Relaxed structures: CuAg2TeS3I

In CuAg2TeS3I, every Ag atom was replaced by Li or Au. Each began in the structure of CuAg2TeS3I, and the atoms and the lattice relaxed within its symmetry.

CuAu2TeS3I (Cm), held on the lattice of CuAg2TeS3I, relaxed in PBE (VASP):
{"group": "Cm", "cell": {"a": 8.99, "b": 7.619, "c": 5.945, "beta": 94.62}, "sites": [["Au", "4b", 0.0737, 0.2074, 0.736], ["Cu", "2a", 0.2028, 0, 0.1908], ["I", "2a", 0.3955, 0, 0.5692], ["S", "2a", 0.0105, 0, 0.4308], ["S", "4b", 0.2678, 0.2528, 0.0168], ["Te", "2a", 0.2356, 0.5, 0.2763]]}
